Relaxed structures: RbKSn2Bi2

One point defect at a time was put into RbKSn2Bi2: Rb-on-K antisite; K interstitial; H interstitial. The perfect cell has 24 atoms. Its lattice was held, and the atoms relaxed.

A neutral Rb-on-K antisite in RbKSn2Bi2 (P3m1), 24-atom cell, relaxed in r2SCAN:
{"group": "P3m1", "cell": {"a": 9.1, "c": 13.374}, "sites": [["Bi", "1a", 0, 0, 0.7994], ["Bi", "1b", "1/3", "2/3", 0.3132], ["Bi", "3d", 0.339, 0.1695, 0.3102], ["Bi", "3d", 0.5002, 0.0004, 0.8021], ["K", "3d", 0.0001, 0.5001, 0.5013], ["Rb", "1a", 0, 0, 0.4965], ["Rb", "1b", "1/3", "2/3", 0.0008], ["Rb", "3d", 0.3308, 0.1654, 0.9994], ["Sn", "1c", "2/3", "1/3", 0.1977], ["Sn", "1c", "2/3", "1/3", 0.6929], ["Sn", "3d", 0.1668, 0.3336, 0.2042], ["Sn", "3d", 0.1679, 0.3358, 0.6932]]}

A neutral Rb-on-K antisite in RbKSn2Bi2 (P3m1), 24-atom cell, relaxed in PBEsol:
{"group": "P3m1", "cell": {"a": 9.015, "c": 13.224}, "sites": [["Bi", "1a", 0, 0, 0.8005], ["Bi", "1b", "1/3", "2/3", 0.3134], ["Bi", "3d", 0.3396, 0.1698, 0.3107], ["Bi", "3d", 0.5003, 0.0007, 0.8033], ["K", "3d", 0.0005, 0.5003, 0.5013], ["Rb", "1a", 0, 0, 0.4963], ["Rb", "1b", "1/3", "2/3", 0.0008], ["Rb", "3d", 0.3305, 0.1653, 0.9994], ["Sn", "1c", "2/3", "1/3", 0.1961], ["Sn", "1c", "2/3", "1/3", 0.6923], ["Sn", "3d", 0.1666, 0.3333, 0.2032], ["Sn", "3d", 0.1679, 0.3358, 0.6928]]}

A neutral K interstitial in RbKSn2Bi2 (P3m1), 24-atom cell, relaxed in r2SCAN:
{"group": "P3m1", "cell": {"a": 9.1, "c": 13.374}, "sites": [["Bi", "1a", 0, 0, 0.3176], ["Bi", "1c", "2/3", "1/3", 0.8199], ["Bi", "3d", 0.1669, 0.3339, 0.7942], ["Bi", "3d", 0.5035, 0.0071, 0.3038], ["K", "1a", 0, 0, 0.5899], ["K", "1c", "2/3", "1/3", 0.4898], ["K", "3d", 0.1873, 0.3747, 0.4845], ["Rb", "1a", 0, 0, 0.9898], ["Rb", "3d", 0.0108, 0.5054, 0.0012], ["Sn", "1b", "1/3", "2/3", 0.2031], ["Sn", "1b", "1/3", "2/3", 0.688], ["Sn", "3d", 0.3232, 0.1616, 0.1987], ["Sn", "3d", 0.3614, 0.1807, 0.6952]]}

A neutral K interstitial in RbKSn2Bi2 (P3m1), 24-atom cell, relaxed in PBEsol:
{"group": "P3m1", "cell": {"a": 9.015, "c": 13.224}, "sites": [["Bi", "1a", 0, 0, 0.3197], ["Bi", "1c", "2/3", "1/3", 0.8255], ["Bi", "3d", 0.1673, 0.3346, 0.7949], ["Bi", "3d", 0.5046, 0.0092, 0.303], ["K", "1a", 0, 0, 0.5935], ["K", "1c", "2/3", "1/3", 0.4897], ["K", "3d", 0.1879, 0.3758, 0.4832], ["Rb", "1a", 0, 0, 0.9873], ["Rb", "3d", 0.0133, 0.5066, 0.0017], ["Sn", "1b", "1/3", "2/3", 0.2028], ["Sn", "1b", "1/3", "2/3", 0.6868], ["Sn", "3d", 0.3202, 0.1601, 0.1966], ["Sn", "3d", 0.3647, 0.1823, 0.696]]}

A neutral H interstitial in RbKSn2Bi2 (P3m1), 24-atom cell, relaxed in r2SCAN:
{"group": "P3m1", "cell": {"a": 9.1, "c": 13.374}, "sites": [["Bi", "1b", "1/3", "2/3", 0.7947], ["Bi", "1c", "2/3", "1/3", 0.3106], ["Bi", "3d", 0.1646, 0.3293, 0.3078], ["Bi", "3d", 0.3624, 0.1812, 0.7924], ["H", "1a", 0, 0, 0.5954], ["K", "1b", "1/3", "2/3", 0.4834], ["K", "3d", 0.3272, 0.1636, 0.4955], ["Rb", "1c", "2/3", "1/3", 0.0106], ["Rb", "3d", 0.1673, 0.3345, 0.9953], ["Sn", "1a", 0, 0, 0.1958], ["Sn", "1a", 0, 0, 0.7315], ["Sn", "3d", 0.001, 0.5005, 0.2015], ["Sn", "3d", 0.0101, 0.505, 0.6773]]}

A neutral H interstitial in RbKSn2Bi2 (P3m1), 24-atom cell, relaxed in PBEsol:
{"group": "P3m1", "cell": {"a": 9.015, "c": 13.224}, "sites": [["Bi", "1b", "1/3", "2/3", 0.797], ["Bi", "1c", "2/3", "1/3", 0.3114], ["Bi", "3d", 0.1639, 0.3278, 0.3082], ["Bi", "3d", 0.3661, 0.183, 0.793], ["H", "1a", 0, 0, 0.5955], ["K", "1b", "1/3", "2/3", 0.4812], ["K", "3d", 0.3265, 0.1632, 0.4963], ["Rb", "1c", "2/3", "1/3", 0.0122], ["Rb", "3d", 0.1671, 0.3342, 0.9948], ["Sn", "1a", 0, 0, 0.1935], ["Sn", "1a", 0, 0, 0.7336], ["Sn", "3d", 0.0012, 0.5006, 0.2007], ["Sn", "3d", 0.0128, 0.5064, 0.676]]}
